Relaxed structures: HfZr3C2N2

In HfZr3C2N2, every Hf atom was replaced by Nb or Ta. Each began in the structure of HfZr3C2N2, and the atoms and the lattice relaxed within its symmetry.

HfZr3C2N2 (Cmmm), relaxed in r2SCAN (our DFT code):
{"group": "Cmmm", "cell": {"a": 6.551, "b": 9.26, "c": 3.275}, "sites": [["C", "4h", 0.2471, 0, 0.5], ["Hf", "2a", 0, 0, 0], ["N", "4i", 0, 0.2481, 0], ["Zr", "2b", 0, 0.5, 0], ["Zr", "4f", 0.25, 0.25, 0.5]]}

HfZr3C2N2 (Cmmm), relaxed in PBEsol (our DFT code):
{"group": "Cmmm", "cell": {"a": 6.502, "b": 9.189, "c": 3.251}, "sites": [["C", "4h", 0.2474, 0, 0.5], ["Hf", "2a", 0, 0, 0], ["N", "4i", 0, 0.2484, 0], ["Zr", "2b", 0, 0.5, 0], ["Zr", "4f", 0.25, 0.25, 0.5]]}

HfZr3C2N2 (Cmmm), relaxed in BEEF-vdW (VASP):
{"group": "Cmmm", "cell": {"a": 6.567, "b": 9.275, "c": 3.284}, "sites": [["C", "4h", 0.2473, 0, 0.5], ["Hf", "2a", 0, 0, 0], ["N", "4i", 0, 0.2478, 0], ["Zr", "2b", 0, 0.5, 0], ["Zr", "4f", 0.25, 0.25, 0.5]]}

HfZr3C2N2 (Cmmm), relaxed in AM05 (VASP):
{"group": "Cmmm", "cell": {"a": 6.496, "b": 9.176, "c": 3.248}, "sites": [["C", "4h", 0.2472, 0, 0.5], ["Hf", "2a", 0, 0, 0], ["N", "4i", 0, 0.2479, 0], ["Zr", "2b", 0, 0.5, 0], ["Zr", "4f", 0.25, 0.25, 0.5]]}

HfZr3C2N2 (Cmmm), relaxed in r2SCAN+SOC (our DFT code):
{"group": "Cmmm", "cell": {"a": 6.549, "b": 9.259, "c": 3.274}, "sites": [["C", "4h", 0.247, 0, 0.5], ["Hf", "2a", 0, 0, 0], ["N", "4i", 0, 0.2481, 0], ["Zr", "2b", 0, 0.5, 0], ["Zr", "4f", 0.25, 0.25, 0.5]]}

HfZr3C2N2 (Cmmm), relaxed in HSE06 (our DFT code):
{"group": "Cmmm", "cell": {"a": 6.526, "b": 9.224, "c": 3.265}, "sites": [["C", "4h", 0.2481, 0, 0.5], ["Hf", "2a", 0, 0, 0], ["N", "4i", 0, 0.2486, 0], ["Zr", "2b", 0, 0.5, 0], ["Zr", "4f", 0.25, 0.25, 0.5]]}

HfZr3C2N2 (Cmmm), relaxed in optB88-vdW (CP2K):
{"group": "Cmmm", "cell": {"a": 6.55, "b": 9.248, "c": 3.274}, "sites": [["C", "4h", 0.2466, 0, 0.5], ["Hf", "2a", 0, 0, 0], ["N", "4i", 0, 0.2474, 0], ["Zr", "2b", 0, 0.5, 0], ["Zr", "4f", 0.25, 0.25, 0.5]]}

NbZr3C2N2 (Cmmm), relaxed in PBEsol (our DFT code):
{"group": "Cmmm", "cell": {"a": 6.436, "b": 9.139, "c": 3.214}, "sites": [["C", "4h", 0.2426, 0, 0.5], ["N", "4i", 0, 0.248, 0], ["Nb", "2a", 0, 0, 0], ["Zr", "2b", 0, 0.5, 0], ["Zr", "4f", 0.25, 0.25, 0.5]]}

NbZr3C2N2 (Cmmm), relaxed in BEEF-vdW (VASP):
{"group": "Cmmm", "cell": {"a": 6.497, "b": 9.237, "c": 3.246}, "sites": [["C", "4h", 0.2429, 0, 0.5], ["N", "4i", 0, 0.2485, 0], ["Nb", "2a", 0, 0, 0], ["Zr", "2b", 0, 0.5, 0], ["Zr", "4f", 0.25, 0.25, 0.5]]}

NbZr3C2N2 (Cmmm), relaxed in AM05 (VASP):
{"group": "Cmmm", "cell": {"a": 6.429, "b": 9.13, "c": 3.211}, "sites": [["C", "4h", 0.2423, 0, 0.5], ["N", "4i", 0, 0.2478, 0], ["Nb", "2a", 0, 0, 0], ["Zr", "2b", 0, 0.5, 0], ["Zr", "4f", 0.25, 0.25, 0.5]]}

NbZr3C2N2 (Cmmm), relaxed in r2SCAN+SOC (our DFT code):
{"group": "Cmmm", "cell": {"a": 6.482, "b": 9.219, "c": 3.238}, "sites": [["C", "4h", 0.2429, 0, 0.5], ["N", "4i", 0, 0.2486, 0], ["Nb", "2a", 0, 0, 0], ["Zr", "2b", 0, 0.5, 0], ["Zr", "4f", 0.25, 0.25, 0.5]]}

NbZr3C2N2 (Cmmm), relaxed in HSE06 (our DFT code):
{"group": "Cmmm", "cell": {"a": 6.444, "b": 9.166, "c": 3.223}, "sites": [["C", "4h", 0.2426, 0, 0.5], ["N", "4i", 0, 0.2484, 0], ["Nb", "2a", 0, 0, 0], ["Zr", "2b", 0, 0.5, 0], ["Zr", "4f", 0.25, 0.25, 0.5]]}

NbZr3C2N2 (Cmmm), relaxed in optB88-vdW (CP2K):
{"group": "Cmmm", "cell": {"a": 6.488, "b": 9.222, "c": 3.242}, "sites": [["C", "4h", 0.2431, 0, 0.5], ["N", "4i", 0, 0.2486, 0], ["Nb", "2a", 0, 0, 0], ["Zr", "2b", 0, 0.5, 0], ["Zr", "4f", 0.25, 0.25, 0.5]]}

TaZr3C2N2 (Cmmm), relaxed in PBEsol (our DFT code):
{"group": "Cmmm", "cell": {"a": 6.436, "b": 9.123, "c": 3.211}, "sites": [["C", "4h", 0.2404, 0, 0.5], ["N", "4i", 0, 0.2457, 0], ["Ta", "2a", 0, 0, 0], ["Zr", "2b", 0, 0.5, 0], ["Zr", "4f", 0.25, 0.25, 0.5]]}

TaZr3C2N2 (Cmmm), relaxed in BEEF-vdW (VASP):
{"group": "Cmmm", "cell": {"a": 6.498, "b": 9.22, "c": 3.242}, "sites": [["C", "4h", 0.2405, 0, 0.5], ["N", "4i", 0, 0.2458, 0], ["Ta", "2a", 0, 0, 0], ["Zr", "2b", 0, 0.5, 0], ["Zr", "4f", 0.25, 0.25, 0.5]]}

TaZr3C2N2 (Cmmm), relaxed in AM05 (VASP):
{"group": "Cmmm", "cell": {"a": 6.431, "b": 9.117, "c": 3.208}, "sites": [["C", "4h", 0.2404, 0, 0.5], ["N", "4i", 0, 0.2457, 0], ["Ta", "2a", 0, 0, 0], ["Zr", "2b", 0, 0.5, 0], ["Zr", "4f", 0.25, 0.25, 0.5]]}

TaZr3C2N2 (Cmmm), relaxed in r2SCAN+SOC (our DFT code):
{"group": "Cmmm", "cell": {"a": 6.478, "b": 9.197, "c": 3.232}, "sites": [["C", "4h", 0.2399, 0, 0.5], ["N", "4i", 0, 0.2456, 0], ["Ta", "2a", 0, 0, 0], ["Zr", "2b", 0, 0.5, 0], ["Zr", "4f", 0.25, 0.25, 0.5]]}

TaZr3C2N2 (Cmmm), relaxed in HSE06 (our DFT code):
{"group": "Cmmm", "cell": {"a": 6.446, "b": 9.153, "c": 3.22}, "sites": [["C", "4h", 0.2407, 0, 0.5], ["N", "4i", 0, 0.2459, 0], ["Ta", "2a", 0, 0, 0], ["Zr", "2b", 0, 0.5, 0], ["Zr", "4f", 0.25, 0.25, 0.5]]}

TaZr3C2N2 (Cmmm), relaxed in optB88-vdW (CP2K):
{"group": "Cmmm", "cell": {"a": 6.485, "b": 9.195, "c": 3.235}, "sites": [["C", "4h", 0.2395, 0, 0.5], ["N", "4i", 0, 0.2452, 0], ["Ta", "2a", 0, 0, 0], ["Zr", "2b", 0, 0.5, 0], ["Zr", "4f", 0.25, 0.25, 0.5]]}

NbZr3C2N2 (Cmmm), held on the lattice of HfZr3C2N2, relaxed in r2SCAN (our DFT code):
{"group": "Cmmm", "cell": {"a": 6.551, "b": 9.26, "c": 3.275}, "sites": [["C", "4h", 0.2428, 0, 0.5], ["N", "4i", 0, 0.2486, 0], ["Nb", "2a", 0, 0, 0], ["Zr", "2b", 0, 0.5, 0], ["Zr", "4f", 0.25, 0.25, 0.5]]}

NbZr3C2N2 (Cmmm), held on the lattice of HfZr3C2N2, relaxed in PBEsol (our DFT code):
{"group": "Cmmm", "cell": {"a": 6.502, "b": 9.189, "c": 3.251}, "sites": [["C", "4h", 0.2425, 0, 0.5], ["N", "4i", 0, 0.2481, 0], ["Nb", "2a", 0, 0, 0], ["Zr", "2b", 0, 0.5, 0], ["Zr", "4f", 0.25, 0.25, 0.5]]}

NbZr3C2N2 (Cmmm), held on the lattice of HfZr3C2N2, relaxed in BEEF-vdW (VASP):
{"group": "Cmmm", "cell": {"a": 6.567, "b": 9.275, "c": 3.284}, "sites": [["C", "4h", 0.2429, 0, 0.5], ["N", "4i", 0, 0.2485, 0], ["Nb", "2a", 0, 0, 0], ["Zr", "2b", 0, 0.5, 0], ["Zr", "4f", 0.25, 0.25, 0.5]]}

NbZr3C2N2 (Cmmm), held on the lattice of HfZr3C2N2, relaxed in AM05 (VASP):
{"group": "Cmmm", "cell": {"a": 6.496, "b": 9.176, "c": 3.248}, "sites": [["C", "4h", 0.2423, 0, 0.5], ["N", "4i", 0, 0.2479, 0], ["Nb", "2a", 0, 0, 0], ["Zr", "2b", 0, 0.5, 0], ["Zr", "4f", 0.25, 0.25, 0.5]]}

NbZr3C2N2 (Cmmm), held on the lattice of HfZr3C2N2, relaxed in r2SCAN+SOC (our DFT code):
{"group": "Cmmm", "cell": {"a": 6.549, "b": 9.259, "c": 3.274}, "sites": [["C", "4h", 0.2428, 0, 0.5], ["N", "4i", 0, 0.2487, 0], ["Nb", "2a", 0, 0, 0], ["Zr", "2b", 0, 0.5, 0], ["Zr", "4f", 0.25, 0.25, 0.5]]}

NbZr3C2N2 (Cmmm), held on the lattice of HfZr3C2N2, relaxed in HSE06 (our DFT code):
{"group": "Cmmm", "cell": {"a": 6.526, "b": 9.224, "c": 3.265}, "sites": [["C", "4h", 0.2425, 0, 0.5], ["N", "4i", 0, 0.2485, 0], ["Nb", "2a", 0, 0, 0], ["Zr", "2b", 0, 0.5, 0], ["Zr", "4f", 0.25, 0.25, 0.5]]}

NbZr3C2N2 (Cmmm), held on the lattice of HfZr3C2N2, relaxed in optB88-vdW (CP2K):
{"group": "Cmmm", "cell": {"a": 6.55, "b": 9.248, "c": 3.274}, "sites": [["C", "4h", 0.243, 0, 0.5], ["N", "4i", 0, 0.2487, 0], ["Nb", "2a", 0, 0, 0], ["Zr", "2b", 0, 0.5, 0], ["Zr", "4f", 0.25, 0.25, 0.5]]}
